Relaxed structures: TiRhSi

In TiRhSi, a fraction x of the Ti atoms was replaced by Hf. Every composition used one cell of 12 atoms with 4 of these sites, and the atoms and the lattice relaxed.

TiRhSi (Pnma), relaxed in r2SCAN (our DFT code):
{"group": "Pnma", "cell": {"a": 6.259, "b": 3.804, "c": 7.223}, "sites": [["Rh", "4c", 0.1514, 0.25, 0.4351], ["Si", "4c", 0.231, 0.75, 0.6202], ["Ti", "4c", 0.0238, 0.25, 0.8161]]}

TiRhSi (Pnma), relaxed in PBEsol (our DFT code):
{"group": "Pnma", "cell": {"a": 6.209, "b": 3.794, "c": 7.192}, "sites": [["Rh", "4c", 0.1517, 0.25, 0.4366], ["Si", "4c", 0.2322, 0.75, 0.6212], ["Ti", "4c", 0.0241, 0.25, 0.8162]]}

TiRhSi (Pnma), relaxed in vdW-DF-cx (VASP):
{"group": "Pnma", "cell": {"a": 6.223, "b": 3.802, "c": 7.216}, "sites": [["Rh", "4c", 0.1514, 0.25, 0.436], ["Si", "4c", 0.2334, 0.75, 0.6207], ["Ti", "4c", 0.0244, 0.25, 0.8156]]}

TiRhSi (Pnma), relaxed in TM (VASP):
{"group": "Pnma", "cell": {"a": 6.218, "b": 3.796, "c": 7.231}, "sites": [["Rh", "4c", 0.1512, 0.25, 0.4361], ["Si", "4c", 0.2335, 0.75, 0.6211], ["Ti", "4c", 0.0247, 0.25, 0.8155]]}

TiRhSi (Pnma), relaxed in r2SCAN+SOC (our DFT code):
{"group": "Pnma", "cell": {"a": 6.256, "b": 3.804, "c": 7.224}, "sites": [["Rh", "4c", 0.1517, 0.25, 0.4354], ["Si", "4c", 0.2309, 0.75, 0.6206], ["Ti", "4c", 0.0238, 0.25, 0.8165]]}

TiRhSi (Pnma), relaxed in HSE06 (our DFT code):
{"group": "Pnma", "cell": {"a": 6.238, "b": 3.786, "c": 7.19}, "sites": [["Rh", "4c", 0.1501, 0.25, 0.4338], ["Si", "4c", 0.2315, 0.75, 0.6188], ["Ti", "4c", 0.0237, 0.25, 0.8145]]}

HfTi3Rh4Si4 (Pm), relaxed in PBEsol (our DFT code):
{"group": "Pm", "cell": {"a": 6.279, "b": 3.817, "c": 7.239, "beta": 90.24}, "sites": [["Hf", "1b", 0.5233, 0.5, 0.3166], ["Rh", "1a", 0.3487, 0, 0.0632], ["Rh", "1a", 0.8456, 0, 0.4386], ["Rh", "1b", 0.1503, 0.5, 0.564], ["Rh", "1b", 0.6496, 0.5, 0.9348], ["Si", "1a", 0.2203, 0, 0.3797], ["Si", "1a", 0.7406, 0, 0.1141], ["Si", "1b", 0.2685, 0.5, 0.8778], ["Si", "1b", 0.7731, 0.5, 0.6275], ["Ti", "1a", 0.476, 0, 0.6871], ["Ti", "1a", 0.9797, 0, 0.8171], ["Ti", "1b", 0.0243, 0.5, 0.1796]]}

HfTiRh2Si2 (Pmn21), relaxed in PBEsol (our DFT code):
{"group": "Pmn2_1", "cell": {"a": 3.837, "b": 6.344, "c": 7.288}, "sites": [["Hf", "2a", 0, 0.769, 0.8165], ["Rh", "2a", 0, 0.3992, 0.0643], ["Rh", "2a", 0, 0.9022, 0.4364], ["Si", "2a", 0, 0.0137, 0.1205], ["Si", "2a", 0, 0.5301, 0.379], ["Ti", "2a", 0, 0.2738, 0.6833]]}

HfTiRh2Si2 (Pmn21), relaxed in vdW-DF-cx (VASP):
{"group": "Pmn2_1", "cell": {"a": 3.846, "b": 6.355, "c": 7.309}, "sites": [["Hf", "2a", 0, 0.7692, 0.8157], ["Rh", "2a", 0, 0.399, 0.065], ["Rh", "2a", 0, 0.9025, 0.4361], ["Si", "2a", 0, 0.0122, 0.1201], ["Si", "2a", 0, 0.5294, 0.3794], ["Ti", "2a", 0, 0.2742, 0.6837]]}

HfTiRh2Si2 (Pmn21), relaxed in TM (VASP):
{"group": "Pmn2_1", "cell": {"a": 3.837, "b": 6.349, "c": 7.316}, "sites": [["Hf", "2a", 0, 0.7697, 0.8166], ["Rh", "2a", 0, 0.3989, 0.0644], ["Rh", "2a", 0, 0.902, 0.4367], ["Si", "2a", 0, 0.013, 0.1211], ["Si", "2a", 0, 0.5288, 0.3786], ["Ti", "2a", 0, 0.2744, 0.6825]]}

HfTiRh2Si2 (Pmn21), relaxed in r2SCAN+SOC (our DFT code):
{"group": "Pmn2_1", "cell": {"a": 3.85, "b": 6.381, "c": 7.321}, "sites": [["Hf", "2a", 0, 0.7689, 0.8165], ["Rh", "2a", 0, 0.3997, 0.0651], ["Rh", "2a", 0, 0.9023, 0.4355], ["Si", "2a", 0, 0.0146, 0.1198], ["Si", "2a", 0, 0.5306, 0.3797], ["Ti", "2a", 0, 0.2739, 0.6834]]}

HfTiRh2Si2 (Pmn21), relaxed in HSE06 (our DFT code):
{"group": "Pmn2_1", "cell": {"a": 3.841, "b": 6.378, "c": 7.293}, "sites": [["Hf", "2a", 0, 0.7678, 0.8151], ["Rh", "2a", 0, 0.3988, 0.0658], ["Rh", "2a", 0, 0.9004, 0.4342], ["Si", "2a", 0, 0.0142, 0.1182], ["Si", "2a", 0, 0.5315, 0.3808], ["Ti", "2a", 0, 0.2734, 0.6859]]}

Hf3TiRh4Si4 (Pm), relaxed in PBEsol (our DFT code):
{"group": "Pm", "cell": {"a": 6.398, "b": 3.862, "c": 7.331, "beta": 90.26}, "sites": [["Hf", "1a", 0.0196, 0, 0.8131], ["Hf", "1b", 0.4799, 0.5, 0.319], ["Hf", "1b", 0.9764, 0.5, 0.184], ["Rh", "1a", 0.1512, 0, 0.4358], ["Rh", "1a", 0.651, 0, 0.0627], ["Rh", "1b", 0.3496, 0.5, 0.9352], ["Rh", "1b", 0.8527, 0.5, 0.5669], ["Si", "1a", 0.2736, 0, 0.1173], ["Si", "1a", 0.7712, 0, 0.3879], ["Si", "1b", 0.2363, 0.5, 0.6207], ["Si", "1b", 0.7174, 0.5, 0.8742], ["Ti", "1a", 0.5211, 0, 0.6832]]}

HfRhSi (Pnma), relaxed in r2SCAN (our DFT code):
{"group": "Pnma", "cell": {"a": 6.491, "b": 3.899, "c": 7.408}, "sites": [["Hf", "4c", 0.0199, 0.25, 0.8147], ["Rh", "4c", 0.1489, 0.25, 0.4334], ["Si", "4c", 0.2263, 0.75, 0.6163]]}

HfRhSi (Pnma), relaxed in PBEsol (our DFT code):
{"group": "Pnma", "cell": {"a": 6.454, "b": 3.883, "c": 7.373}, "sites": [["Hf", "4c", 0.0201, 0.25, 0.8153], ["Rh", "4c", 0.1488, 0.25, 0.4342], ["Si", "4c", 0.2266, 0.75, 0.6172]]}

HfRhSi (Pnma), relaxed in vdW-DF-cx (VASP):
{"group": "Pnma", "cell": {"a": 6.465, "b": 3.891, "c": 7.389}, "sites": [["Hf", "4c", 0.0202, 0.25, 0.8146], ["Rh", "4c", 0.1488, 0.25, 0.4336], ["Si", "4c", 0.2277, 0.75, 0.6168]]}

HfRhSi (Pnma), relaxed in TM (VASP):
{"group": "Pnma", "cell": {"a": 6.454, "b": 3.883, "c": 7.391}, "sites": [["Hf", "4c", 0.0207, 0.25, 0.8154], ["Rh", "4c", 0.1487, 0.25, 0.4346], ["Si", "4c", 0.2277, 0.75, 0.6179]]}

HfRhSi (Pnma), relaxed in r2SCAN+SOC (our DFT code):
{"group": "Pnma", "cell": {"a": 6.484, "b": 3.897, "c": 7.408}, "sites": [["Hf", "4c", 0.0201, 0.25, 0.8153], ["Rh", "4c", 0.1494, 0.25, 0.4338], ["Si", "4c", 0.2262, 0.75, 0.6168]]}
